Relaxed structures: TiO2

Films of TiO2 with (010) faces were cut to different thicknesses. Each has the bulk's composition, and bare surfaces. The in-plane lattice was held at the bulk's, and all atoms relaxed.

The (010) surface of TiO2 (Pbca), 4.6 Å film, relaxed in r2SCAN (VASP):
12
Lattice="5.4583 0 0 0 5.1498 0 0 0 17.2205" pbc="T T F"
O 1.828 2.446 6.64
O 0.901 5.021 6.64
Ti 1.949 0.953 7.657
Ti 0.781 3.528 7.657
O 3.72 0.723 8.249
O 4.468 3.298 8.249
O 0.991 1.852 8.971
O 1.739 4.427 8.971
Ti 4.678 1.622 9.564
Ti 3.51 4.197 9.564
O 4.557 0.128 10.58
O 3.63 2.703 10.58

The (010) surface of TiO2 (Pbca), 9.2 Å film, relaxed in r2SCAN (VASP):
24
Lattice="5.4583 0 0 0 5.1498 0 0 0 21.8073" pbc="T T F"
O 1.909 2.313 6.492
O 0.82 4.887 6.492
Ti 1.954 0.826 7.505
Ti 0.776 3.401 7.505
O 3.569 0.911 8.631
O 0.802 1.602 8.637
O 4.619 3.486 8.631
O 1.928 4.177 8.637
Ti 4.783 1.876 9.787
Ti 3.405 4.451 9.787
O 4.865 0.197 10.719
O 3.323 2.772 10.719
O 2.135 0.197 11.088
O 0.594 2.772 11.088
Ti 2.054 1.876 12.02
Ti 0.675 4.451 12.02
O 0.84 0.911 13.176
O 3.531 1.602 13.17
O 1.89 3.486 13.176
O 4.657 4.177 13.17
Ti 4.683 0.826 14.302
Ti 3.505 3.401 14.302
O 4.638 2.313 15.315
O 3.549 4.887 15.315

The (010) surface of TiO2 (Pbca), 13.8 Å film, relaxed in r2SCAN (VASP):
36
Lattice="5.4583 0 0 0 5.1498 0 0 0 26.3941" pbc="T T F"
O 1.906 2.297 6.49
O 0.823 4.872 6.49
Ti 1.964 0.812 7.501
Ti 0.765 3.387 7.501
O 3.568 0.891 8.635
O 0.808 1.58 8.636
O 4.619 3.466 8.635
O 1.921 4.155 8.636
Ti 4.816 1.89 9.794
Ti 3.371 4.465 9.794
O 4.858 0.183 10.725
O 3.33 2.758 10.725
O 2.142 0.184 11.091
O 0.587 2.759 11.091
Ti 2.148 1.851 12.021
Ti 0.581 4.425 12.021
O 0.809 0.947 13.11
O 1.92 3.522 13.11
O 3.539 1.628 13.284
O 4.649 4.203 13.284
Ti 4.877 0.724 14.373
Ti 3.31 3.299 14.373
O 4.871 2.391 15.303
O 3.316 4.966 15.303
O 2.128 2.392 15.669
O 0.601 4.967 15.669
Ti 2.087 0.685 16.6
Ti 0.642 3.26 16.6
O 3.537 0.995 17.758
O 0.839 1.684 17.759
O 4.651 3.57 17.758
O 1.89 4.259 17.759
Ti 4.693 1.763 18.893
Ti 3.494 4.338 18.893
O 4.635 0.277 19.904
O 3.552 2.852 19.904
